Orthorhombic Sc2Pd2Ga from first principles

The starting structure is a calculated one from the Alexandria database (agm002313653).

The geometry is from r2SCAN (our DFT code, 500 eV cutoff) under symmetry constraints. Single-point runs followed with the hybrid HSE06 (our DFT code). Values from PBEsol (our DFT code) and the machine-learned potential SevenNet-0 follow a separate relaxation.

Computing times, on virtual CPUs of a shared AMD EPYC server
Method | k-points | One run
r2SCAN (our DFT code) | 11×11×11 | 90 s on 1 CPU
r2SCAN (VASP) | 11×11×11 | not given
PBEsol (our DFT code) | 11×11×11 | 58 s on 1 CPU
HSE06 (our DFT code) | 10×10×10 | 1.9 min on 12 CPUs
SevenNet-0 | n/a | under 1 s on 1 CPU
One run is the wall time to compute the 5-atom cell from scratch, at fixed geometry with those k-points, plus any analysis of its bands, orbitals and charges, which differs between methods.

HSE06 tends to make a metal's bands too wide and its moments too large, so a GGA is often nearer to measurement. The density of states is a broadened average over interpolated bands, and can be 20% or more from the value at the Fermi level itself.

The crystal is orthorhombic (Immm). Its primitive cell in POSCAR format:
Sc2Pd2Ga
1.0
-2.1447 2.7366 3.8506
2.1447 -2.7366 3.8506
2.1447 2.7366 -3.8506
Sc Ga Pd
2 1 2
Direct
0.2998 0.2998 0
0.7002 0.7002 0
0 0.5 0.5
0.2622 0 0.2622
0.7378 0 0.7378

At 0 K, PBEsol finds no imaginary vibration at the zone centre.

Property | r2SCAN | HSE06 | PBEsol | SevenNet-0
Formation energy (eV/atom) | −0.862 | n/a | −0.835 | −0.863
Volume per atom (Å³) | 18.08 | n/a | 17.70 | 18.51
Bulk modulus (GPa) | n/a | n/a | 120 | 103
Density of states at E_F (states/eV per atom) | 0.59 | 0.46 | 0.67 | n/a
Shear modulus (GPa) | n/a | n/a | 29 | 18
Debye temperature from elasticity (K) | n/a | n/a | 264 | 207
Highest phonon at Γ (cm⁻¹) | n/a | n/a | 257 | 215

It has no band gap in r2SCAN. It has none in HSE06 either.